Relaxed structures: PbI2

Sheets with different numbers of (0001) layers were taken from layered PbI2, stacked as in the bulk. Each sheet stands free in vacuum, and its atoms and in-plane lattice relaxed.

A sheet of PbI2 (R-3m), 4 layers, relaxed in PBE+D3(BJ) (ABINIT):
12
Lattice="4.5504 0 0 -2.2752 3.9408 0 0 0 37.9448" pbc="T T F"
I 0 2.627 6.494
Pb 0 0 8.395
I 2.275 1.314 10.291
I 0 0 13.559
Pb 2.275 1.314 15.451
I 0 2.627 17.343
I 2.275 1.314 20.601
Pb 0 2.627 22.494
I 0 0 24.386
I 0 2.627 27.654
Pb 0 0 29.55
I 2.275 1.314 31.451
